Relaxed structures: Al5NAs4

One point defect at a time was put into Al5NAs4: Al vacancy (site 1 of 5); F interstitial. The perfect cell has 30 atoms. Its lattice was held, and the atoms relaxed.

Al5NAs4 (Cm), relaxed in r2SCAN:
{"group": "Cm", "cell": {"a": 12.682, "b": 3.842, "c": 9.387, "beta": 120.59}, "sites": [["Al", "2a", 0.0087, 0, 0.9956], ["Al", "2a", 0.0636, 0.5, 0.3916], ["Al", "2a", 0.2054, 0, 0.8075], ["Al", "2a", 0.3293, 0.5, 0.2489], ["Al", "2a", 0.39, 0, 0.5489], ["As", "2a", 0.1121, 0.5, 0.1659], ["As", "2a", 0.1894, 0, 0.5386], ["As", "2a", 0.3115, 0.5, 0.977], ["As", "2a", 0.4904, 0.5, 0.7239], ["N", "2a", 0.3997, 0, 0.3522]]}

Al5NAs4 (Cm), relaxed in r2SCAN+D3(BJ)-ATM:
{"group": "Cm", "cell": {"a": 12.641, "b": 3.828, "c": 9.356, "beta": 120.65}, "sites": [["Al", "2a", 0.0088, 0, 0.9955], ["Al", "2a", 0.0634, 0.5, 0.3912], ["Al", "2a", 0.2055, 0, 0.8077], ["Al", "2a", 0.3297, 0.5, 0.2494], ["Al", "2a", 0.3896, 0, 0.5486], ["As", "2a", 0.1124, 0.5, 0.1661], ["As", "2a", 0.1894, 0, 0.5387], ["As", "2a", 0.3116, 0.5, 0.9774], ["As", "2a", 0.4902, 0.5, 0.7237], ["N", "2a", 0.3994, 0, 0.3518]]}

A neutral Al vacancy (site 1 of 5) in Al5NAs4 (Cm), 30-atom cell, spin-polarized, relaxed in r2SCAN:
29
Lattice="6.3405 -5.7632 -0.0646 6.3405 5.7632 -0.0646 -4.6944 0 8.129" pbc="T T T"
Al 6.206 -2.039 0.002
Al 6.206 2.039 0.002
As 8.626 -1.919 0.085
As 8.626 1.919 0.085
As 2.161 0 0.173
Al 9.351 0 1.408
Al 2.777 -1.921 1.548
Al 2.777 1.921 1.548
As -0.959 0 2.094
As 5.135 -1.948 2.193
As 5.135 1.948 2.193
As 8.159 0 3.539
Al 5.567 -3.93 3.58
Al 5.624 0 3.568
Al 5.567 3.93 3.58
As 1.73 -1.938 3.774
As 1.73 1.938 3.774
Al 2.689 -3.895 4.897
Al 2.667 0 4.924
Al 2.689 3.895 4.897
N 4.571 -3.852 5.208
N 4.562 0 5.169
N 4.571 3.852 5.208
Al 4.992 -1.915 6
Al 4.992 1.915 6
Al -1.394 0 6.09
As 1.044 -4.065 6.729
As 1.044 4.065 6.729
As 0.973 0 6.799

A neutral Al vacancy (site 1 of 5) in Al5NAs4 (Cm), 30-atom cell, spin-polarized, relaxed in PBEsol (doubtful):
29
Lattice="6.3388 -5.7666 -0.0834 6.3388 5.7666 -0.0834 -4.7174 0 8.107" pbc="T T T"
Al 6.215 -2.001 -0.022
As 1.87 0 0.039
Al 6.215 2.001 -0.022
As 8.646 -1.907 0.063
As 8.646 1.907 0.063
Al 9.366 0 1.412
Al 2.722 -1.859 1.477
Al 2.722 1.859 1.477
As -0.92 0 2.084
As 5.102 -1.923 2.152
As 5.102 1.923 2.152
Al 5.54 -3.913 3.552
Al 5.633 0 3.552
As 8.179 0 3.556
Al 5.54 3.913 3.552
As 1.707 -1.932 3.719
As 1.707 1.932 3.719
Al 2.694 -3.849 4.902
Al 2.665 0 4.886
Al 2.694 3.849 4.902
N 4.579 -3.794 5.188
N 4.57 0 5.156
N 4.579 3.794 5.188
Al 5.007 -1.895 5.96
Al 5.007 1.895 5.96
Al -1.444 0 6.053
As 0.94 0 6.735
As 1.096 -4.063 6.767
As 1.096 4.063 6.767

A neutral Al vacancy (site 1 of 5) in Al5NAs4 (Cm), 30-atom cell, spin-polarized, relaxed in r2SCAN+D3(BJ)-ATM:
29
Lattice="6.3199 -5.7425 -0.0676 6.3199 5.7425 -0.0676 -4.6832 0 8.0999" pbc="T T T"
Al 6.183 -2.043 -0.001
Al 6.183 2.043 -0.001
As 8.597 -1.915 0.074
As 8.597 1.915 0.074
As 2.131 0 0.173
Al 9.326 0 1.387
Al 2.764 -1.912 1.542
Al 2.764 1.912 1.542
As -0.944 0 2.071
As 5.117 -1.943 2.183
As 5.117 1.943 2.183
As 8.137 0 3.511
Al 5.549 -3.921 3.563
Al 5.61 0 3.551
Al 5.549 3.921 3.563
As 1.722 -1.934 3.764
As 1.722 1.934 3.764
Al 2.678 -3.885 4.881
Al 2.654 0 4.908
Al 2.678 3.885 4.881
N 4.546 0 5.147
N 4.557 -3.84 5.19
N 4.557 3.84 5.19
Al 4.974 -1.908 5.968
Al 4.974 1.908 5.968
Al -1.394 0 6.075
As 1.037 -4.081 6.709
As 1.037 4.081 6.709
As 0.964 0 6.778

A neutral F interstitial in Al5NAs4 (Cm), 30-atom cell, relaxed in r2SCAN (doubtful: a reported test of magnetic order or of stability may not show what is said of it):
31
Lattice="6.3405 -5.7632 -0.0646 6.3405 5.7632 -0.0646 -4.6944 0 8.129" pbc="T T T"
Al 6.192 -1.855 -0.059
As 8.602 -1.858 0.082
As 2.318 0.101 0.086
As 8.736 1.993 0.146
Al 6.354 2.067 0.074
Al 2.842 -1.801 1.507
Al 9.147 0.041 1.48
Al 2.833 1.992 1.522
As 5.148 5.733 2.047
As 5.162 -1.814 2.128
As 5.175 2.001 2.166
Al 5.5 -3.796 3.461
Al 5.677 0.07 3.563
As 1.6 1.866 3.601
As 1.664 -1.874 3.651
As 8.185 -0.016 3.712
Al 5.473 3.933 3.783
Al 2.654 0.033 4.831
Al 2.663 -3.723 4.883
F -1.11 -0.293 4.919
Al 2.615 3.657 4.899
N 4.34 3.105 4.98
N 4.567 -0.044 5.146
N 4.577 -3.495 5.162
Al 4.97 -1.76 5.994
Al 4.923 1.722 5.989
Al -1.1 0.8 6.271
As 0.971 -3.761 6.677
As 0.998 3.882 6.74
As 1.179 0.181 6.817
Al 7.887 0.099 7.961

A neutral F interstitial in Al5NAs4 (Cm), 30-atom cell, relaxed in PBEsol (doubtful: a reported test of magnetic order or of stability may not show what is said of it):
31
Lattice="6.3388 -5.7666 -0.0834 6.3388 5.7666 -0.0834 -4.7174 0 8.107" pbc="T T T"
Al 6.177 -1.862 -0.074
As 8.592 -1.867 0.04
As 2.314 0.094 0.064
As 8.752 1.998 0.12
Al 6.364 2.071 0.071
Al 9.13 0.032 1.446
Al 2.842 -1.792 1.5
Al 2.826 1.986 1.505
As 5.143 5.717 2.018
As 5.163 -1.811 2.119
As 5.172 2.01 2.156
Al 5.469 -3.816 3.426
Al 5.68 0.078 3.543
As 1.641 -1.876 3.628
As 1.574 1.867 3.576
As 8.177 -0.018 3.683
Al 5.458 3.936 3.759
Al 2.647 0.035 4.79
Al 2.656 -3.723 4.854
F -1.137 -0.274 4.896
N 4.322 3.106 4.947
Al 2.597 3.657 4.877
N 4.56 -3.488 5.122
N 4.553 -0.044 5.11
Al 4.944 -1.759 5.938
Al 4.898 1.71 5.944
Al -1.099 0.83 6.261
As 0.943 -3.761 6.625
As 0.967 3.873 6.703
As 1.179 0.182 6.78
Al 7.855 0.1 7.892

A neutral F interstitial in Al5NAs4 (Cm), 30-atom cell, relaxed in r2SCAN+D3(BJ)-ATM (doubtful: a reported test of magnetic order or of stability may not show what is said of it):
31
Lattice="6.3199 -5.7425 -0.0676 6.3199 5.7425 -0.0676 -4.6832 0 8.0999" pbc="T T T"
Al 6.169 -1.85 -0.06
As 8.573 -1.853 0.075
As 2.309 0.098 0.083
As 8.711 1.987 0.141
Al 6.335 2.06 0.073
Al 2.833 -1.793 1.502
Al 9.114 0.039 1.47
Al 2.822 1.984 1.515
As 5.131 5.709 2.033
As 5.146 -1.807 2.12
As 5.158 1.994 2.156
Al 5.478 -3.787 3.445
Al 5.661 0.071 3.549
As 1.654 -1.866 3.635
As 1.589 1.859 3.584
As 8.158 -0.015 3.695
Al 5.455 3.92 3.766
Al 2.643 0.034 4.81
Al 2.652 -3.71 4.863
F -1.109 -0.288 4.897
Al 2.603 3.645 4.879
N 4.324 3.095 4.959
N 4.558 -3.481 5.14
N 4.55 -0.044 5.125
Al 4.95 -1.753 5.967
Al 4.904 1.714 5.966
Al -1.098 0.801 6.252
As 0.963 -3.746 6.648
As 0.989 3.866 6.712
As 1.174 0.179 6.79
Al 7.856 0.098 7.923
